Monoclinic Rh5CoNiB3 from first principles

The starting structure is that of FeRh6B3 (Cm), with the Rh on one of its sites replaced by Ni, and Fe replaced by Co.

VASP relaxed the atoms and the lattice in PBE, with PBE PAW potentials (B, Co, Ni_pv, Rh_pv), a 520 eV cutoff, Gaussian smearing of 0.1 eV and 4×4×6 k-points along the computed cell's own vectors. The spins are collinear and spin–orbit coupling is left out, so no moment has an orbital part. An atom's moment is the part within a sphere round it, so the atoms' moments needn't add up to the cell's. In a test, such moments on V to Ni lay typically 0.2 to 0.4 μB from measured ordered moments. In a test, a search of spin orders like the one below ended with antiparallel spins for three in four known antiferromagnets, and with parallel ones for seven in eight ferromagnets.

Computing times, on virtual CPUs of a shared server
Method | k-points | Work | Runs | Total CPU time
PBE (VASP) | 4×4×6 | 1 cell of 20 atoms, relaxed | 4 | 3.2 h
A total includes any relaxation, mostly from another method's geometry, and further runs for band edges, spin states, other properties or references, whose cells and meshes can differ.

The PBE formation energy is against the pure elements, each relaxed by the same method, and has no fitted corrections. In a test on known compounds, such values lay typically 0.05 eV per atom from measured enthalpies, and over 0.18 in one case of ten. It doesn't show whether the crystal is stable against other compounds.

The crystal is monoclinic (Cm). Its 20-atom cell in POSCAR format:
Rh5CoNiB3
1.0
6.4224 -3.7523 0.0166
6.4224 3.7523 0.0166
-0.006 0 4.6023
B Co Ni Rh
6 2 2 10
Direct
0.3808 0.8191 0.2234
0.8118 0.8118 0.2034
0.8191 0.3808 0.2234
0.62 0.1802 0.7164
0.1886 0.1886 0.7099
0.1802 0.62 0.7164
0.544 0.9182 0.966
0.9182 0.544 0.966
0.4521 0.0851 0.4661
0.0851 0.4521 0.4661
0.252 0.8763 0.6453
0.8692 0.8692 0.6459
0.8763 0.252 0.6453
0.7444 0.1239 0.1446
0.1292 0.1292 0.1439
0.1239 0.7444 0.1446
0.6709 0.6709 0.4526
0.3307 0.3307 0.9513
0.4541 0.4541 0.4724
0.5499 0.5499 0.9726

Spin moments in μB, in the same order of atoms:
PBE: −0.03 −0.04 −0.03 −0.01 −0.01 −0.01 1.38 1.38 0.21 0.21 0.12 0.17 0.12 0.14 0.16 0.14 0.17 0.20 0.07 0.16

Net spin moment of the 20-atom cell: PBE gives 4.41 μB
Formation energy: PBE gives −0.238 eV/atom
Volume: PBE gives 11.09 Å³ per atom

In PBE the state given has parallel spins, and no gap or one of under 0.1 eV. Its spins started with sizes of 2.5 μB on Co and 1.5 μB on Ni. The crystal was first relaxed from a start with parallel spins, and one other pattern of signs was then tried at that geometry. The first state is the one given. The other had antiparallel spins that cancel, and lay 43 meV per atom of Co above it. An order that wasn't tried may lie lower. The relaxation kept the symmetry of the atoms and their starting spins. Any distortions of under 0.02 Å were then averaged out.